Relaxed structures: HgSnAs2

In HgSnAs2, a fraction x of the Hg atoms was replaced by Zn. Every composition used one cell of 8 atoms with 2 of these sites, and the atoms and the lattice relaxed.

HgSnAs2 (I-42d), relaxed in mBEEF (VASP):
{"group": "I-42d", "cell": {"a": 6.127, "c": 12.099}, "sites": [["As", "8d", 0.25, 0.75, 0.125], ["Hg", "4a", 0, 0, 0], ["Sn", "4b", 0, 0, 0.5]]}

HgSnAs2 (I-42d), relaxed in r2SCAN+D3(BJ)+SOC (our DFT code):
{"group": "I-42d", "cell": {"a": 6.095, "c": 12.009}, "sites": [["As", "8d", 0.2488, 0.75, 0.625], ["Hg", "4a", 0, 0, 0], ["Sn", "4b", 0, 0, 0.5]]}

ZnHgSn2As4 (I-4), relaxed in mBEEF (VASP):
{"group": "I-4", "cell": {"a": 5.996, "c": 11.98}, "sites": [["As", "8g", 0.2396, 0.7401, 0.1291], ["Hg", "2a", 0, 0, 0], ["Sn", "2b", 0, 0, 0.5], ["Sn", "2d", 0, 0.5, 0.75], ["Zn", "2c", 0, 0.5, 0.25]]}

ZnHgSn2As4 (I-4), relaxed in r2SCAN+D3(BJ)+SOC (our DFT code):
{"group": "I-4", "cell": {"a": 5.957, "c": 11.876}, "sites": [["As", "8g", 0.238, 0.2611, 0.37], ["Hg", "2a", 0, 0, 0], ["Sn", "2b", 0, 0, 0.5], ["Sn", "2d", 0, 0.5, 0.75], ["Zn", "2c", 0, 0.5, 0.25]]}

ZnHgSn2As4 (I-4), relaxed in HISS (our DFT code):
{"group": "I-4", "cell": {"a": 5.962, "c": 11.822}, "sites": [["As", "8g", 0.239, 0.2565, 0.3704], ["Hg", "2a", 0, 0, 0], ["Sn", "2b", 0, 0, 0.5], ["Sn", "2d", 0, 0.5, 0.75], ["Zn", "2c", 0, 0.5, 0.25]]}

ZnHgSn2As4 (I-4), relaxed in LDA (CP2K):
{"group": "I-4", "cell": {"a": 5.913, "c": 11.785}, "sites": [["As", "8g", 0.2375, 0.2609, 0.3698], ["Hg", "2a", 0, 0, 0], ["Sn", "2b", 0, 0, 0.5], ["Sn", "2d", 0, 0.5, 0.75], ["Zn", "2c", 0, 0.5, 0.25]]}

ZnSnAs2 (I-42d), relaxed in mBEEF (VASP):
{"group": "I-42d", "cell": {"a": 5.873, "c": 11.822}, "sites": [["As", "8d", 0.2286, 0.75, 0.125], ["Sn", "4b", 0, 0, 0.5], ["Zn", "4a", 0, 0, 0]]}

ZnSnAs2 (I-42d), relaxed in r2SCAN+D3(BJ)+SOC (our DFT code):
{"group": "I-42d", "cell": {"a": 5.832, "c": 11.707}, "sites": [["As", "8d", 0.2262, 0.75, 0.125], ["Sn", "4b", 0, 0, 0.5], ["Zn", "4a", 0, 0, 0]]}
